Relaxed structures: Mg2HgZn3S6

One point defect at a time was put into Mg2HgZn3S6: S vacancy (next to 1 Hg, 2 Mg and 1 Zn); Zn vacancy (site 3 of 3). The perfect cell has 36 atoms. Its lattice was held, and the atoms relaxed.

Mg2HgZn3S6 (Cm), relaxed in HSE06:
{"group": "Cm", "cell": {"a": 14.622, "b": 3.944, "c": 9.41, "beta": 105.25}, "sites": [["Hg", "2a", 0.3873, 0.5, 0.7725], ["Mg", "2a", 0.0573, 0.5, 0.1174], ["Mg", "2a", 0.2769, 0, 0.0595], ["S", "2a", 0.0971, 0, 0.5674], ["S", "2a", 0.1538, 0, 0.1901], ["S", "2a", 0.2559, 0.5, 0.9016], ["S", "2a", 0.3144, 0.5, 0.4975], ["S", "2a", 0.4311, 0, 0.2448], ["S", "2a", 0.4978, 0, 0.8496], ["Zn", "2a", 0.112, 0.5, 0.7147], ["Zn", "2a", 0.2208, 0, 0.4443], ["Zn", "2a", 0.4456, 0.5, 0.3905]]}

A neutral S vacancy (next to 1 Hg, 2 Mg and 1 Zn) in Mg2HgZn3S6 (Cm), 36-atom cell, relaxed in HSE06:
35
Lattice="7.3108 -5.9153 0.02 7.3108 5.9153 0.02 -2.4995 0 9.0724" pbc="T T T"
Mg 4.032 0.001 0.53
Mg 11.247 1.972 0.533
Mg 11.343 -1.973 0.55
Mg 7.931 -0.011 1.047
Mg 7.931 3.955 1.047
Mg 7.911 -3.944 1.052
S 9.196 -2.006 1.696
S 1.885 0.034 1.677
S 9.141 1.972 1.741
S 5.743 -3.944 2.196
S 5.757 0.036 2.25
S 5.757 3.907 2.25
Zn 5.537 -1.952 3.508
Zn 12.848 -0.02 3.527
Zn 5.472 1.972 3.679
Zn 9.533 -2.044 4.04
Zn 2.222 0.072 4.02
Zn 9.443 1.972 4.057
S 3.38 -1.97 4.507
S 10.69 -0.002 4.527
S 3.358 1.972 4.752
S 7.337 -1.926 5.121
S 0.026 -0.046 5.101
S 7.338 1.972 5.179
Zn 6.898 -3.944 6.132
Zn 7.081 0.042 6.553
Zn 7.081 3.901 6.553
Hg 3.811 -1.864 7.008
Hg 11.122 -0.108 7.028
S 5.21 -3.944 7.677
S 5.064 0.151 7.728
S 5.064 3.792 7.728
Hg 2.834 1.972 7.764
S 1.512 -1.947 8.155
S 8.823 -0.024 8.175

A neutral S vacancy (next to 1 Hg, 2 Mg and 1 Zn) in Mg2HgZn3S6 (Cm), 36-atom cell, relaxed in PBEsol:
35
Lattice="7.2511 -5.8541 0.0156 7.2511 5.8541 0.0156 -2.4844 0 9.0084" pbc="T T T"
Mg 11.267 -2.008 0.489
Mg 4.016 0.057 0.474
Mg 11.151 1.951 0.527
Mg 7.857 -0.014 1.035
Mg 7.857 3.917 1.035
Mg 7.842 -3.903 1.062
S 9.143 -1.983 1.699
S 1.892 0.031 1.683
S 9.064 1.951 1.751
S 5.687 -3.903 2.208
S 5.695 0.042 2.254
S 5.695 3.861 2.254
Zn 5.479 -1.932 3.494
Zn 12.73 -0.019 3.51
Zn 5.422 1.951 3.662
Zn 9.446 -2.01 4.016
Zn 2.195 0.059 4.001
Zn 9.362 1.951 4.039
S 3.347 -1.952 4.481
S 10.598 0.001 4.497
S 3.317 1.951 4.744
S 7.278 -1.896 5.077
S 0.027 -0.055 5.062
S 7.272 1.951 5.136
Zn 6.905 -3.903 6.106
Zn 7.013 0.041 6.489
Zn 7.013 3.861 6.489
Hg 3.785 -1.86 6.969
Hg 11.036 -0.091 6.985
S 5.205 -3.903 7.618
S 5.007 0.186 7.648
Hg 2.777 1.951 7.579
S 5.007 3.717 7.648
S 1.483 -1.923 8.071
S 8.734 -0.029 8.087

A neutral S vacancy (next to 1 Hg, 2 Mg and 1 Zn) in Mg2HgZn3S6 (Cm), 36-atom cell, relaxed in r2SCAN:
35
Lattice="7.2955 -5.8849 0.0168 7.2955 5.8849 0.0168 -2.4982 0 9.0524" pbc="T T T"
Mg 11.315 -1.971 0.536
Mg 4.02 0.009 0.519
Mg 11.221 1.962 0.527
Mg 7.908 -0.009 1.044
Mg 7.908 3.933 1.044
Mg 7.892 -3.923 1.055
S 9.179 -1.994 1.703
S 1.884 0.032 1.687
S 9.124 1.962 1.746
S 5.728 -3.923 2.199
S 5.737 0.039 2.252
S 5.737 3.884 2.252
Zn 5.522 -1.943 3.503
Zn 12.817 -0.019 3.52
Zn 5.458 1.962 3.678
Zn 9.51 -2.029 4.033
Zn 2.214 0.068 4.017
Zn 9.419 1.962 4.048
S 3.371 -1.963 4.486
S 10.667 0.001 4.503
S 3.348 1.962 4.748
S 7.324 -1.912 5.103
S 0.028 -0.05 5.086
S 7.324 1.962 5.16
Zn 6.904 -3.923 6.112
Zn 7.062 0.044 6.529
Zn 7.062 3.879 6.529
Hg 3.813 -1.849 6.988
Hg 11.109 -0.113 7.004
S 5.237 -3.923 7.659
S 5.061 0.175 7.701
Hg 2.754 1.962 7.707
S 5.061 3.748 7.701
S 1.499 -1.937 8.123
S 8.795 -0.025 8.139

A neutral Zn vacancy (site 3 of 3) in Mg2HgZn3S6 (Cm), 36-atom cell, relaxed in HSE06:
35
Lattice="7.3108 -5.9153 0.02 7.3108 5.9153 0.02 -2.4995 0 9.0724" pbc="T T T"
Mg 3.657 -0.005 0.431
Mg 10.968 -1.966 0.451
Mg 11.236 1.972 0.548
Mg 7.775 0.05 1.202
Mg 7.775 3.894 1.202
Mg 7.881 -3.944 1.357
S 1.715 -0.087 1.848
S 9.117 1.972 1.781
S 9.026 -1.884 1.868
S 5.521 0.046 2.095
S 5.521 3.898 2.095
S 5.648 -3.944 2.261
Zn 5.586 -1.909 3.539
Zn 5.459 1.972 3.454
Zn 12.897 -0.063 3.559
Zn 9.464 1.972 4.093
Zn 9.333 -1.863 4.179
Zn 2.022 -0.108 4.159
S 3.27 1.972 4.506
S 3.414 -2 4.592
S 10.725 0.028 4.611
S 7.254 -1.891 5.144
S -0.057 -0.081 5.124
S 7.279 1.972 5.094
Zn 7.302 -0.003 6.421
Zn 7.302 3.946 6.421
Hg 4.265 1.972 6.688
Hg 3.967 -1.907 7.02
Hg 11.278 -0.065 7.04
S 5.308 0.027 7.821
S 5.308 3.917 7.821
S 5.634 -3.944 8.005
S 1.636 -1.994 8.127
S 8.947 0.022 8.147
S 0.439 1.972 8.057

A neutral Zn vacancy (site 3 of 3) in Mg2HgZn3S6 (Cm), 36-atom cell, relaxed in PBEsol:
35
Lattice="7.2511 -5.8541 0.0156 7.2511 5.8541 0.0156 -2.4844 0 9.0084" pbc="T T T"
Mg 10.881 -1.956 0.412
Mg 3.63 0.005 0.396
Mg 11.14 1.951 0.513
Mg 7.7 0.048 1.203
Mg 7.7 3.855 1.203
Mg 7.797 -3.903 1.382
S 9.053 1.951 1.781
S 8.97 -1.868 1.87
S 1.718 -0.084 1.855
S 5.455 0.045 2.101
S 5.455 3.858 2.101
S 5.569 -3.903 2.271
Zn 5.399 1.951 3.449
Zn 5.518 -1.881 3.515
Zn 12.769 -0.071 3.531
Zn 1.992 -0.107 4.149
Zn 9.387 1.951 4.066
Zn 9.243 -1.844 4.165
S 3.219 1.951 4.473
S 3.374 -1.972 4.554
S 10.625 0.021 4.569
S 7.218 1.951 5.04
S 7.172 -1.899 5.113
S -0.079 -0.052 5.097
Zn 7.248 -0.001 6.35
Zn 7.248 3.904 6.35
Hg 4.24 1.951 6.634
Hg 3.984 -1.93 6.966
Hg 11.235 -0.021 6.981
S 5.302 0.024 7.76
S 5.302 3.879 7.76
S 0.421 1.951 7.921
S 5.552 -3.903 7.951
S 1.636 -1.969 8.023
S 8.887 0.017 8.039

A neutral Zn vacancy (site 3 of 3) in Mg2HgZn3S6 (Cm), 36-atom cell, relaxed in r2SCAN:
35
Lattice="7.2955 -5.8849 0.0168 7.2955 5.8849 0.0168 -2.4982 0 9.0524" pbc="T T T"
Mg 10.962 -1.956 0.444
Mg 3.667 -0.005 0.427
Mg 11.209 1.962 0.535
Mg 7.757 0.048 1.205
Mg 7.757 3.876 1.205
Mg 7.863 -3.923 1.35
S 1.723 -0.085 1.849
S 9.101 1.962 1.783
S 9.019 -1.877 1.866
S 5.509 0.047 2.108
S 5.509 3.876 2.108
S 5.634 -3.923 2.258
Zn 5.561 -1.9 3.532
Zn 12.856 -0.061 3.548
Zn 5.438 1.962 3.466
Zn 9.428 1.962 4.083
Zn 9.294 -1.852 4.17
Zn 1.999 -0.109 4.153
S 3.238 1.962 4.484
S 3.393 -1.989 4.563
S 10.688 0.027 4.579
S 7.223 -1.885 5.13
S -0.072 -0.077 5.113
S 7.258 1.962 5.081
Zn 7.277 -0.001 6.403
Zn 7.277 3.925 6.403
Hg 4.208 1.962 6.677
Hg 3.983 -1.923 6.988
Hg 11.279 -0.039 7.005
S 5.307 0.031 7.807
S 5.307 3.892 7.807
S 5.653 -3.923 7.972
S 0.484 1.962 8.016
S 1.629 -1.983 8.09
S 8.924 0.021 8.107
